Relaxed structures: SiSe2

In SiSe2, one Si atom in 12 was replaced by Ru or Ir. All runs used one cell of 36 atoms, in which the atoms and the lattice relaxed.

Ru substituting for Si in SiSe2 (Ibam), 1 in 12, spin-polarized, relaxed in r2SCAN+D3(BJ):
36
Lattice="-2.9234 4.8817 8.8638 2.9234 -4.8817 8.8638 5.8496 9.7651 0" pbc="T T T"
Si 0 0 1.311
Si 2.925 4.883 1.493
Se 1.242 1.188 2.796
Se 4.607 8.577 2.796
Ru 0 0 4.41
Si 2.925 4.883 4.454
Se 4.576 1.194 5.928
Se 1.643 3.698 5.929
Se 4.206 6.067 5.929
Se 1.274 8.571 5.928
Se 1.257 -1.167 6.026
Se 4.592 10.932 6.026
Si 2.925 4.883 7.404
Si 0 0 7.516
Se -1.633 3.672 8.732
Se 7.483 6.093 8.732
Se 4.567 -1.182 8.881
Se 4.186 3.679 8.882
Se 1.663 6.086 8.882
Se 1.283 10.947 8.881
Se 1.271 1.228 8.962
Se 4.578 8.537 8.962
Si 0 0 10.394
Si 2.925 4.883 10.359
Se 1.288 -1.204 11.836
Se 4.606 1.223 11.838
Se 1.636 3.708 11.837
Se 4.214 6.057 11.837
Se 1.244 8.542 11.838
Se 4.562 10.969 11.836
Si 0 0 13.275
Si 2.925 4.883 13.314
Se 1.252 1.238 14.719
Se 4.598 8.527 14.719
Si 0 0 16.166
Si 2.925 4.883 16.27

Ru substituting for Si in SiSe2 (Ibam), 1 in 12, spin-polarized, relaxed in rVV10:
36
Lattice="-2.9086 4.8467 9.0137 2.9086 -4.8467 9.0137 5.81 9.6892 0" pbc="T T T"
Si 0 0 1.319
Si 2.905 4.845 1.526
Se 1.27 1.197 2.838
Se 4.54 8.492 2.838
Ru 0 0 4.477
Si 2.905 4.845 4.539
Se 4.506 1.199 6.037
Se 1.595 3.645 6.039
Se 4.215 6.045 6.039
Se 1.304 8.49 6.037
Se 1.285 -1.176 6.116
Se 4.525 10.865 6.116
Si 2.905 4.845 7.538
Si 0 0 7.641
Se -1.588 3.62 8.862
Se 7.398 6.069 8.862
Se 4.506 -1.204 9.04
Se 4.198 3.629 9.041
Se 1.612 6.06 9.041
Se 1.304 10.893 9.04
Se 1.297 1.251 9.114
Se 4.513 8.438 9.114
Si 2.905 4.845 10.542
Si 0 0 10.564
Se 1.319 -1.219 12.028
Se 4.549 1.241 12.048
Se 1.585 3.657 12.045
Se 4.225 6.032 12.045
Se 1.261 8.448 12.048
Se 4.491 10.908 12.028
Si 0 0 13.489
Si 2.905 4.845 13.547
Se 1.274 1.26 14.956
Se 4.536 8.429 14.956
Si 0 0 16.429
Si 2.905 4.845 16.554

Ru substituting for Si in SiSe2 (Ibam), 1 in 12, spin-polarized, relaxed in HSE06+D3(BJ):
36
Lattice="-2.8217 4.7909 8.7829 2.8217 -4.7909 8.7829 5.6208 9.5684 0" pbc="T T T"
Si 0 0 1.314
Si 2.81 4.784 1.473
Se 1.248 1.182 2.782
Se 4.373 8.386 2.782
Ru 0 0 4.38
Si 2.81 4.784 4.406
Se 4.354 1.177 5.868
Se 1.53 3.603 5.868
Se 4.091 5.966 5.868
Se 1.266 8.391 5.868
Se 1.264 -1.163 5.976
Se 4.357 10.732 5.976
Si 2.81 4.784 7.33
Si 0 0 7.446
Se -1.531 3.589 8.666
Se 7.152 5.98 8.666
Se 4.357 -1.193 8.793
Se 4.078 3.59 8.794
Se 1.543 5.978 8.794
Se 1.264 10.761 8.793
Se 1.264 1.229 8.878
Se 4.356 8.339 8.878
Si 0 0 10.301
Si 2.81 4.784 10.258
Se 1.292 -1.196 11.731
Se 4.39 1.212 11.723
Se 1.524 3.611 11.723
Se 4.097 5.958 11.723
Se 1.231 8.357 11.723
Se 4.329 10.764 11.731
Si 0 0 13.159
Si 2.81 4.784 13.187
Se 1.249 1.235 14.592
Se 4.372 8.333 14.592
Si 0 0 16.029
Si 2.81 4.784 16.115

Ir substituting for Si in SiSe2 (Ibam), 1 in 12, spin-polarized, relaxed in r2SCAN+D3(BJ):
36
Lattice="-2.9126 4.8888 8.9489 2.9126 -4.8888 8.9489 5.828 9.7796 0" pbc="T T T"
Si 0 0 1.192
Si 2.914 4.89 1.512
Se 1.169 1.148 2.763
Se 4.659 8.631 2.763
Se 4.134 3.656 3.006
Se 1.694 6.124 3.006
Ir 0 0 4.449
Si 2.914 4.89 4.501
Se 4.561 1.191 5.99
Se 1.63 3.717 5.988
Se 4.198 6.062 5.988
Se 1.267 8.589 5.99
Se 1.199 -1.113 6.134
Se 4.629 10.892 6.134
Si 2.914 4.89 7.475
Si 0 0 7.712
Se -1.605 3.685 8.72
Se 7.432 6.095 8.72
Se 4.543 -1.17 8.97
Se 4.162 3.684 8.97
Se 1.666 6.095 8.97
Se 1.284 10.949 8.97
Se 1.266 1.245 9.137
Se 4.562 8.535 9.137
Si 2.914 4.89 10.463
Si 0 0 10.556
Se 1.297 -1.209 11.978
Se 1.617 3.734 11.956
Se 4.211 6.045 11.956
Se 4.531 10.988 11.978
Si 0 0 13.399
Si 2.914 4.89 13.446
Se 1.238 1.264 14.827
Se 4.59 8.516 14.827
Si 0 0 16.255
Si 2.914 4.89 16.43

Ir substituting for Si in SiSe2 (Ibam), 1 in 12, spin-polarized, relaxed in rVV10:
36
Lattice="-2.8871 4.8651 9.1012 2.8871 -4.8651 9.1012 5.7689 9.7274 0" pbc="T T T"
Si 0 0 1.195
Si 2.884 4.864 1.551
Se 1.197 1.162 2.799
Se 4.572 8.565 2.799
Ir 0 0 4.512
Si 2.884 4.864 4.592
Se 4.469 1.195 6.104
Se 1.576 3.671 6.103
Se 4.193 6.057 6.103
Se 1.3 8.532 6.104
Se 1.224 -1.129 6.223
Se 4.545 10.856 6.223
Si 2.884 4.864 7.615
Si 0 0 7.836
Se -1.553 3.64 8.846
Se 7.322 6.087 8.846
Se 4.463 -1.191 9.136
Se 4.161 3.643 9.134
Se 1.607 6.085 9.134
Se 1.306 10.919 9.136
Se 1.291 1.267 9.289
Se 4.478 8.461 9.289
Si 0 0 10.727
Si 2.884 4.864 10.652
Se 1.326 -1.225 12.171
Se 4.531 1.256 12.173
Se 1.558 3.693 12.17
Se 4.211 6.034 12.17
Se 1.237 8.471 12.173
Se 4.443 10.953 12.171
Si 0 0 13.612
Si 2.884 4.864 13.686
Se 1.257 1.29 15.063
Se 4.512 8.438 15.063
Si 0 0 16.517
Si 2.884 4.864 16.723

Ir substituting for Si in SiSe2 (Ibam), 1 in 12, spin-polarized, relaxed in HSE06+D3(BJ):
36
Lattice="-2.7974 4.8122 8.8749 2.7974 -4.8122 8.8749 5.5901 9.622 0" pbc="T T T"
Si 0 0 1.176
Si 2.795 4.811 1.509
Se 1.173 1.141 2.73
Se 4.417 8.481 2.73
Ir 0 0 4.403
Si 2.795 4.811 4.473
Se 4.324 1.181 5.95
Se 1.513 3.641 5.948
Se 4.077 5.981 5.948
Se 1.266 8.441 5.95
Se 1.199 -1.109 6.075
Se 4.391 10.731 6.075
Si 2.795 4.811 7.423
Si 0 0 7.636
Se -1.496 3.608 8.641
Se 7.086 6.014 8.641
Se 4.314 -1.172 8.905
Se 4.042 3.609 8.905
Se 1.548 6.013 8.905
Se 1.276 10.794 8.905
Se 1.261 1.244 9.05
Se 4.33 8.378 9.05
Si 2.795 4.811 10.385
Si 0 0 10.459
Se 1.299 -1.203 11.869
Se 4.379 1.234 11.866
Se 1.502 3.657 11.865
Se 4.089 5.965 11.865
Se 1.212 8.388 11.866
Se 4.292 10.825 11.869
Si 0 0 13.278
Si 2.795 4.811 13.344
Se 1.234 1.264 14.695
Se 4.356 8.358 14.695
Si 0 0 16.111
Si 2.795 4.811 16.303
